Relaxed structures: ThPt2Si2

The amount of Fe in strained ThPt2Si2 was varied, by putting it in place of one Pt atom in cells of 25 and 10 atoms. In each cell the atoms and the lattice normal to the strained plane relaxed.

Fe substituting for Pt in ThPt2Si2 (Immm), under -1.2% of biaxial strain in the (100) plane, 10% Fe, spin-polarized, relaxed in PBEsol:
25
Lattice="-4.8937 -6.2476 2.1132 -4.8937 6.2476 -2.1132 4.8937 -2.0809 -6.3347" pbc="T T T"
Pt -2.456 0.034 -6.343
Pt 2.477 -0.021 -6.304
Si -1.209 2.096 -6.255
Pt -2.461 -2.106 -4.254
Si -3.744 -4.181 -4.214
Th 0.018 -4.165 -4.213
Pt 2.437 -2.073 -4.185
Th -0.021 0.013 -4.222
Si -3.684 0.085 -4.237
Fe -2.435 2.083 -4.224
Si -3.684 4.081 -4.211
Si -1.209 2.071 -2.193
Si -1.15 -6.238 -2.089
Pt -2.455 -4.164 -2.111
Th -4.915 -2.094 -2.113
Si -1.15 -2.09 -2.133
Pt -7.354 0.025 -2.081
Pt -2.457 -0.008 -2.15
Th -4.876 2.085 -2.121
Si -3.744 -4.147 -0.008
Pt -7.349 -2.115 0.008
Pt -2.416 -2.06 -0.031
Si -6.054 0 0
Si -3.727 0 0
Th -0.001 0 0

Fe substituting for Pt in ThPt2Si2 (Immm), under -1.2% of biaxial strain in the (100) plane, 25% Fe, spin-polarized, relaxed in PBEsol:
10
Lattice="-4.8937 -2.0809 2.0836 4.8937 -2.0809 2.0836 0 4.1677 4.1728" pbc="T T T"
Pt -2.448 0.001 2.085
Pt 2.447 0.001 2.085
Th 0 0.01 4.177
Si -3.697 0.096 4.172
Fe -2.446 2.085 4.171
Pt 2.446 2.085 4.171
Th 0 4.16 4.165
Si 3.698 0.005 4.263
Si -1.196 2.085 6.163
Si 1.196 1.993 6.254
